Crystal record: W3Pt2Al4 (C222)

W3Pt2Al4 was built from W3Cu2Al4 (C222; itself made from WAl2 by substitution) by replacing Cu by Pt.

Method
Structure relaxed by PBEsol in the program VASP. Relaxed separately: the machine-learned potential MACE-MPA-0.

Computing times, on virtual CPUs of a shared server
Method | k-points | One run
PBEsol (VASP) | 7×7×4 | 2.7 min on 1 CPU
TPSS (VASP) | 7×7×4 | 2.9 min on 8 CPUs
MACE-MPA-0 | n/a | under 1 s on 1 CPU
One run is the wall time to compute the 9-atom cell from scratch, at fixed geometry with those k-points, plus any analysis of its bands, orbitals and charges, which differs between methods.

A machine-learned potential finds that this structure, once disturbed, distorts and gains at least 125 meV per atom. The density of states is a broadened average over interpolated bands, and can be 20% or more from the value at the Fermi level itself.

Structure
The crystal is orthorhombic (C222). Its primitive cell in JSON:
{"lattice_angstrom": [[2.3881, -4.1761, 0.0], [2.3881, 4.1761, 0.0], [0.0, 0.0, 6.7985]], "species": ["Al", "Al", "Al", "Al", "Pt", "Pt", "W", "W", "W"], "fractional": [[0.3287, 0.1643, 0.664], [0.1643, 0.3287, 0.336], [0.6713, 0.8357, 0.664], [0.8357, 0.6713, 0.336], [0.1595, 0.8405, 0.0], [0.8405, 0.1595, 0.0], [0.5, 0.5, 0.0], [0.5, 0.0, 0.3346], [0.0, 0.5, 0.6654]]}

Stability
At 0 K, MACE-MPA-0 finds it unstable, with imaginary vibration at the zone centre (down to 83i cm⁻¹).

Properties
Method | Formation energy (eV/atom) | Volume per atom (Å³) | Density of states at E_F (states/eV per atom)
PBEsol | −0.088 | 15.07 | 0.71
MACE-MPA-0 | −0.131 | 15.13 | n/a

It has no band gap in PBEsol, and the states at the Fermi level are mainly W d. The force field EAM disagrees on the volume per atom, giving 17.23 Å³.